Relaxed structures: PtCu3

In PtCu3, every Pt atom was replaced by Si, Mn, Fe or Ga. Each began in the structure of PtCu3, and the atoms and the lattice relaxed within its symmetry.

SiCu3 (Pm-3m), relaxed in PBE (GPAW):
{"group": "Pm-3m", "cell": {"a": 3.654}, "sites": [["Cu", "3c", 0, 0.5, 0.5], ["Si", "1a", 0, 0, 0]]}

FeCu3 (Pm-3m), spin-polarized, not the ground state, relaxed in PBE (GPAW):
{"group": "Pm-3m", "cell": {"a": 3.659}, "sites": [["Cu", "3c", 0, 0.5, 0.5], ["Fe", "1a", 0, 0, 0]]}

GaCu3 (Pm-3m), relaxed in PBE (GPAW):
{"group": "Pm-3m", "cell": {"a": 3.714}, "sites": [["Cu", "3c", 0, 0.5, 0.5], ["Ga", "1a", 0, 0, 0]]}

SiCu3 (Pm-3m), held on the lattice of PtCu3, relaxed in PBE (GPAW):
{"group": "Pm-3m", "cell": {"a": 3.735}, "sites": [["Cu", "3c", 0, 0.5, 0.5], ["Si", "1a", 0, 0, 0]]}
